Relaxed structures: HfO2

Films of HfO2 with (001) faces were cut to different thicknesses. Each has the bulk's composition, and bare surfaces. The in-plane lattice was held at the bulk's, and all atoms relaxed.

HfO2 (Pbca), relaxed in PBEsol (GPAW):
{"group": "Pbca", "cell": {"a": 5.165, "b": 5.273, "c": 10.124}, "sites": [["Hf", "8c", 0.0418, 0.6563, 0.8614], ["O", "8c", 0.1685, 0.1676, 0.4666], ["O", "8c", 0.2479, 0.0897, 0.2237]]}

The (001) surface of HfO2 (Pbca), 5.0 Å film, relaxed in PBEsol (GPAW):
12
Lattice="5.1644 0 0 0 5.2731 0 0 0 17.367" pbc="T T F"
O 0.998 1.863 6.576
O 1.584 4.5 6.576
Hf 2.193 0.749 7.645
Hf 0.389 3.385 7.645
O 3.809 2.135 8.222
O 3.937 4.771 8.222
O 1.227 2.135 9.144
O 1.355 4.771 9.144
Hf 4.775 0.749 9.722
Hf 2.971 3.385 9.722
O 3.58 1.863 10.791
O 4.166 4.5 10.791

The (001) surface of HfO2 (Pbca), 10.1 Å film, relaxed in PBEsol (GPAW):
24
Lattice="5.1644 0 0 0 5.2731 0 0 0 22.4006" pbc="T T F"
O 1.003 1.919 6.541
O 1.579 4.556 6.541
Hf 2.22 0.802 7.609
Hf 0.362 3.439 7.609
O 3.83 2.173 8.332
O 3.916 4.809 8.332
O 1.245 2.18 9.056
O 1.337 4.817 9.056
Hf 4.895 0.825 9.793
Hf 2.851 3.462 9.793
O 3.41 1.729 10.837
O 4.337 4.366 10.837
O 0.828 0.907 11.563
O 1.754 3.544 11.563
Hf 2.313 1.811 12.608
Hf 0.269 4.448 12.608
O 3.827 0.456 13.345
O 3.92 3.093 13.345
O 1.248 0.464 14.068
O 1.334 3.1 14.068
Hf 4.802 1.834 14.792
Hf 2.944 4.471 14.792
O 3.586 0.717 15.859
O 4.161 3.354 15.859

The (001) surface of HfO2 (Pbca), 15.1 Å film, relaxed in PBEsol (GPAW):
36
Lattice="5.1644 0 0 0 5.2731 0 0 0 27.4342" pbc="T T F"
O 1.001 1.895 6.525
O 1.581 4.531 6.525
Hf 2.222 0.78 7.591
Hf 0.36 3.417 7.591
O 3.832 2.149 8.323
O 3.915 4.786 8.323
O 1.25 2.16 9.036
O 1.332 4.797 9.036
Hf 4.906 0.809 9.781
Hf 2.841 3.445 9.781
O 3.436 1.728 10.838
O 4.311 4.365 10.838
O 0.841 0.885 11.54
O 1.741 3.522 11.54
Hf 2.35 1.797 12.594
Hf 0.232 4.434 12.594
O 3.856 0.453 13.441
O 3.891 3.09 13.441
O 1.274 0.453 13.993
O 1.309 3.09 13.993
Hf 4.932 1.797 14.841
Hf 2.814 4.434 14.841
O 3.423 0.885 15.894
O 4.324 3.522 15.894
O 0.854 1.728 16.596
O 1.729 4.365 16.596
Hf 2.323 0.809 17.653
Hf 0.259 3.445 17.653
O 3.833 2.16 18.398
O 3.914 4.797 18.398
O 1.25 2.149 19.111
O 1.332 4.786 19.111
Hf 4.804 0.78 19.843
Hf 2.942 3.417 19.843
O 3.583 1.895 20.909
O 4.163 4.531 20.909
